Relaxed structures: GeSc2Te4

In GeSc2Te4, a fraction x of the Ge atoms was replaced by Sn. Every composition used one cell of 14 atoms with 2 of these sites, and the atoms and the lattice relaxed.

SnGeSc4Te8 (C222), relaxed in r2SCAN (VASP):
{"group": "C222", "cell": {"a": 8.441, "b": 11.862, "c": 8.443}, "sites": [["Ge", "2c", 0, 0.5, 0.5], ["Sc", "2b", 0, 0.5, 0], ["Sc", "2d", 0, 0, 0.5], ["Sc", "4k", 0.25, 0.25, 0.747], ["Sn", "2a", 0, 0, 0], ["Te", "4g", 0, 0.2602, 0], ["Te", "4h", 0, 0.2453, 0.5], ["Te", "8l", 0.2443, 0.4963, 0.7429]]}

SnGeSc4Te8 (C222), relaxed in PBEsol (VASP) (doubtful: it relaxed to a cell whose proportions differ from the given one's by over 8%):
{"group": "C222", "cell": {"a": 8.322, "b": 11.687, "c": 8.328}, "sites": [["Ge", "2c", 0, 0.5, 0.5], ["Sc", "2b", 0, 0.5, 0], ["Sc", "2d", 0, 0, 0.5], ["Sc", "4k", 0.25, 0.25, 0.7474], ["Sn", "2a", 0, 0, 0], ["Te", "4g", 0, 0.2597, 0], ["Te", "4h", 0, 0.2464, 0.5], ["Te", "8l", 0.2439, 0.4989, 0.7424]]}

SnGeSc4Te8 (C222), relaxed in optB88-vdW (SIESTA):
{"group": "C222", "cell": {"a": 8.499, "b": 11.918, "c": 8.501}, "sites": [["Ge", "2c", 0, 0.5, 0.5], ["Sc", "2b", 0, 0.5, 0], ["Sc", "2d", 0, 0, 0.5], ["Sc", "4k", 0.25, 0.25, 0.7475], ["Sn", "2a", 0, 0, 0], ["Te", "4g", 0, 0.2619, 0], ["Te", "4h", 0, 0.243, 0.5], ["Te", "8l", 0.2448, 0.4969, 0.7437]]}

SnSc2Te4 (F222), relaxed in r2SCAN (VASP):
{"group": "F222", "cell": {"a": 8.541, "b": 8.545, "c": 11.989}, "sites": [["Sc", "4b", 0, 0, 0.5], ["Sc", "4d", 0.25, 0.25, 0.75], ["Sn", "4a", 0, 0, 0], ["Te", "8g", 0, 0, 0.261], ["Te", "8h", 0.25, 0.25, 0.5065]]}

SnSc2Te4 (F222), relaxed in PBEsol (VASP) (doubtful: it relaxed to a cell whose proportions differ from the given one's by over 8%):
{"group": "F222", "cell": {"a": 8.425, "b": 8.428, "c": 11.821}, "sites": [["Sc", "4b", 0, 0, 0.5], ["Sc", "4d", 0.25, 0.25, 0.75], ["Sn", "4a", 0, 0, 0], ["Te", "8g", 0, 0, 0.2603], ["Te", "8h", 0.25, 0.25, 0.504]]}

SnSc2Te4 (F222), relaxed in optB88-vdW (SIESTA):
{"group": "F222", "cell": {"a": 8.594, "b": 8.596, "c": 12.038}, "sites": [["Sc", "4b", 0, 0, 0.5], ["Sc", "4d", 0.25, 0.25, 0.75], ["Sn", "4a", 0, 0, 0], ["Te", "8g", 0, 0, 0.2626], ["Te", "8h", 0.25, 0.25, 0.5056]]}
